Relaxed structures: ZrTiNi2Ge4

In ZrTiNi2Ge4 at 10 GPa, every Zr atom was replaced by Hf or Ta. Each began in the structure of ZrTiNi2Ge4, and the atoms and the lattice relaxed at 10 GPa within its symmetry.

ZrTiNi2Ge4 (P4mm), at 10 GPa, relaxed in LDA (VASP):
{"group": "P4mm", "cell": {"a": 3.629, "c": 8.365}, "sites": [["Ge", "1a", 0, 0, 0.5574], ["Ge", "1b", 0.5, 0.5, 0.9053], ["Ge", "2c", 0, 0.5, 0.2524], ["Ni", "2c", 0, 0.5, 0.7314], ["Ti", "1b", 0.5, 0.5, 0.4882], ["Zr", "1a", 0, 0, 0.9991]]}

ZrTiNi2Ge4 (P4mm), at 10 GPa, relaxed in r2SCAN-L (VASP):
{"group": "P4mm", "cell": {"a": 3.683, "c": 8.536}, "sites": [["Ge", "1a", 0, 0, 0.5599], ["Ge", "1b", 0.5, 0.5, 0.9044], ["Ge", "2c", 0, 0.5, 0.2517], ["Ni", "2c", 0, 0.5, 0.7316], ["Ti", "1b", 0.5, 0.5, 0.4864], ["Zr", "1a", 0, 0, 0.0003]]}

ZrTiNi2Ge4 (P4mm), at 10 GPa, relaxed in HSE12s (our DFT code):
{"group": "P4mm", "cell": {"a": 3.699, "c": 8.308}, "sites": [["Ge", "1a", 0, 0, 0.5613], ["Ge", "1b", 0.5, 0.5, 0.9014], ["Ge", "2c", 0, 0.5, 0.2538], ["Ni", "2c", 0, 0.5, 0.7297], ["Ti", "1b", 0.5, 0.5, 0.4927], ["Zr", "1a", 0, 0, 0.9954]]}

HfTiNi2Ge4 (P4mm), at 10 GPa, relaxed in r2SCAN (our DFT code):
{"group": "P4mm", "cell": {"a": 3.668, "c": 8.435}, "sites": [["Ge", "1a", 0, 0, 0.5603], ["Ge", "1b", 0.5, 0.5, 0.906], ["Ge", "2c", 0, 0.5, 0.2501], ["Hf", "1a", 0, 0, 0.9981], ["Ni", "2c", 0, 0.5, 0.7335], ["Ti", "1b", 0.5, 0.5, 0.4861]]}

HfTiNi2Ge4 (P4mm), at 10 GPa, relaxed in PBEsol (our DFT code):
{"group": "P4mm", "cell": {"a": 3.657, "c": 8.331}, "sites": [["Ge", "1a", 0, 0, 0.5565], ["Ge", "1b", 0.5, 0.5, 0.9102], ["Ge", "2c", 0, 0.5, 0.2499], ["Hf", "1a", 0, 0, 0.9965], ["Ni", "2c", 0, 0.5, 0.7336], ["Ti", "1b", 0.5, 0.5, 0.4876]]}

HfTiNi2Ge4 (P4mm), at 10 GPa, relaxed in r2SCAN-L (VASP):
{"group": "P4mm", "cell": {"a": 3.682, "c": 8.445}, "sites": [["Ge", "1a", 0, 0, 0.5596], ["Ge", "1b", 0.5, 0.5, 0.9074], ["Ge", "2c", 0, 0.5, 0.2497], ["Hf", "1a", 0, 0, 0.9978], ["Ni", "2c", 0, 0.5, 0.7338], ["Ti", "1b", 0.5, 0.5, 0.4858]]}

TaTiNi2Ge4 (P4mm), at 10 GPa, spin-polarized, relaxed in r2SCAN (our DFT code):
{"group": "P4mm", "cell": {"a": 3.602, "c": 8.503}, "sites": [["Ge", "1a", 0, 0, 0.5608], ["Ge", "1b", 0.5, 0.5, 0.9137], ["Ge", "2c", 0, 0.5, 0.2439], ["Ni", "2c", 0, 0.5, 0.7368], ["Ta", "1a", 0, 0, 0.0047], ["Ti", "1b", 0.5, 0.5, 0.4771]]}

TaTiNi2Ge4 (P4mm), at 10 GPa, spin-polarized, relaxed in PBEsol (our DFT code):
{"group": "P4mm", "cell": {"a": 3.602, "c": 8.355}, "sites": [["Ge", "1a", 0, 0, 0.5572], ["Ge", "1b", 0.5, 0.5, 0.9154], ["Ge", "2c", 0, 0.5, 0.2449], ["Ni", "2c", 0, 0.5, 0.7366], ["Ta", "1a", 0, 0, 0.0021], ["Ti", "1b", 0.5, 0.5, 0.4801]]}

TaTiNi2Ge4 (P4mm), at 10 GPa, spin-polarized, relaxed in LDA (VASP):
{"group": "P4mm", "cell": {"a": 3.575, "c": 8.317}, "sites": [["Ge", "1a", 0, 0, 0.558], ["Ge", "1b", 0.5, 0.5, 0.914], ["Ge", "2c", 0, 0.5, 0.2454], ["Ni", "2c", 0, 0.5, 0.7362], ["Ta", "1a", 0, 0, 0.0025], ["Ti", "1b", 0.5, 0.5, 0.48]]}

TaTiNi2Ge4 (P4mm), at 10 GPa, spin-polarized, relaxed in HSE12s (our DFT code):
{"group": "P4mm", "cell": {"a": 3.621, "c": 8.428}, "sites": [["Ge", "1a", 0, 0, 0.559], ["Ge", "1b", 0.5, 0.5, 0.9138], ["Ge", "2c", 0, 0.5, 0.2447], ["Ni", "2c", 0, 0.5, 0.7362], ["Ta", "1a", 0, 0, 0.0054], ["Ti", "1b", 0.5, 0.5, 0.4778]]}

TaTiNi2Ge4 (P4mm), at 10 GPa, spin-polarized, relaxed in HSE06 (our DFT code):
{"group": "P4mm", "cell": {"a": 3.605, "c": 8.475}, "sites": [["Ge", "1a", 0, 0, 0.5606], ["Ge", "1b", 0.5, 0.5, 0.9136], ["Ge", "2c", 0, 0.5, 0.2443], ["Ni", "2c", 0, 0.5, 0.7363], ["Ta", "1a", 0, 0, 0.0053], ["Ti", "1b", 0.5, 0.5, 0.4771]]}
